Computed properties of ZrAgZn6 (P4/mmm)

This crystal was built from TiAgZn6 (P4/mmm) by replacing Ti by Hf, then replacing Hf by Zr.

We optimised the atoms and lattice with plane-wave r2SCAN in VASP, keeping the symmetry.

Computing times, on virtual CPUs of a shared AMD EPYC server
Method | k-points | One run
r2SCAN (VASP) | 9×9×5 | not given
r2SCAN (GPAW) | 9×9×5 | 2.4 min on 8 CPUs
r2SCAN-L (VASP) | 9×9×5 | not given
HSE06 (VASP) | 8×8×4 | not given
One run is the wall time to compute the 8-atom cell from scratch, at fixed geometry with those k-points, plus any analysis of its bands, orbitals and charges, which differs between methods. HSE06 (VASP) takes its exact exchange from every second k-point along each axis.

The density of states is a broadened average over interpolated bands, and can be 20% or more from the value at the Fermi level itself.

The crystal is tetragonal (P4/mmm). Its primitive cell in extended XYZ format, in Å:
8
Lattice="4.1787 0 0 0 4.1787 0 0 0 7.1396" pbc="T T T"
Zr 0 0 0
Zn 2.089 2.089 0
Zn 2.089 2.089 3.57
Zn 0 2.089 1.858
Zn 0 2.089 5.282
Zn 2.089 0 1.858
Zn 2.089 0 5.282
Ag 0 0 3.57

Method | Formation energy (eV/atom) | Volume per atom (Å³) | Density of states at E_F (states/eV per atom)
r2SCAN | −0.153 | 15.58 | 0.28

It has no band gap in r2SCAN, and the states at the Fermi level are mainly Zr d and Zn p. It has none in HSE06 either. The machine-learned potential SevenNet-0 has no result, as it relaxes the crystal to another structure.